Relaxed structures: TaNiTe5

In TaNiTe5, every Ni atom was replaced by Co or Cu. Each began in the structure of TaNiTe5, and the atoms and the lattice relaxed within its symmetry.

TaNiTe5 (Cmcm), relaxed in r2SCAN+rVV10 (our DFT code):
{"group": "Cmcm", "cell": {"a": 3.684, "b": 13.449, "c": 15.086}, "sites": [["Ni", "4a", 0, 0, 0], ["Ta", "4c", 0, 0.4904, 0.75], ["Te", "4c", 0, 0.1683, 0.25], ["Te", "8f", 0, 0.1007, 0.6441], ["Te", "8f", 0, 0.3964, 0.5744]]}

TaNiTe5 (Cmcm), relaxed in rVV10 (our DFT code):
{"group": "Cmcm", "cell": {"a": 3.746, "b": 13.48, "c": 15.393}, "sites": [["Ni", "4a", 0, 0, 0], ["Ta", "4c", 0, 0.4902, 0.75], ["Te", "4c", 0, 0.1702, 0.25], ["Te", "8f", 0, 0.1022, 0.6444], ["Te", "8f", 0, 0.3945, 0.5744]]}

TaNiTe5 (Cmcm), relaxed in BEEF-vdW (VASP):
{"group": "Cmcm", "cell": {"a": 3.73, "b": 13.862, "c": 15.349}, "sites": [["Ni", "4a", 0, 0, 0], ["Ta", "4c", 0, 0.4917, 0.75], ["Te", "4c", 0, 0.1642, 0.25], ["Te", "8f", 0, 0.0995, 0.6453], ["Te", "8f", 0, 0.3997, 0.5762]]}

TaNiTe5 (Cmcm), relaxed in LDA (SIESTA):
{"group": "Cmcm", "cell": {"a": 3.63, "b": 12.821, "c": 15.095}, "sites": [["Ni", "4a", 0, 0, 0], ["Ta", "4c", 0, 0.4876, 0.75], ["Te", "4c", 0, 0.1782, 0.25], ["Te", "8f", 0, 0.1038, 0.6432], ["Te", "8f", 0, 0.3904, 0.5739]]}

TaCoTe5 (Cmcm), relaxed in rVV10 (our DFT code):
{"group": "Cmcm", "cell": {"a": 3.7, "b": 13.227, "c": 15.541}, "sites": [["Co", "4a", 0, 0, 0], ["Ta", "4c", 0, 0.483, 0.75], ["Te", "4c", 0, 0.1789, 0.25], ["Te", "8f", 0, 0.097, 0.6425], ["Te", "8f", 0, 0.3904, 0.5709]]}

TaCuTe5 (Cmcm), relaxed in rVV10 (our DFT code):
{"group": "Cmcm", "cell": {"a": 3.77, "b": 13.687, "c": 15.595}, "sites": [["Cu", "4a", 0, 0, 0], ["Ta", "4c", 0, 0.4936, 0.75], ["Te", "4c", 0, 0.1658, 0.25], ["Te", "8f", 0, 0.1046, 0.6486], ["Te", "8f", 0, 0.3919, 0.5816]]}

TaCuTe5 (Cmcm), relaxed in BEEF-vdW (VASP):
{"group": "Cmcm", "cell": {"a": 3.754, "b": 14.07, "c": 15.63}, "sites": [["Cu", "4a", 0, 0, 0], ["Ta", "4c", 0, 0.4952, 0.75], ["Te", "4c", 0, 0.1596, 0.25], ["Te", "8f", 0, 0.102, 0.6499], ["Te", "8f", 0, 0.3967, 0.5843]]}

TaCuTe5 (Cmcm), relaxed in LDA (SIESTA):
{"group": "Cmcm", "cell": {"a": 3.654, "b": 13.063, "c": 15.271}, "sites": [["Cu", "4a", 0, 0, 0], ["Ta", "4c", 0, 0.4897, 0.75], ["Te", "4c", 0, 0.1746, 0.25], ["Te", "8f", 0, 0.1049, 0.6475], ["Te", "8f", 0, 0.3871, 0.5807]]}
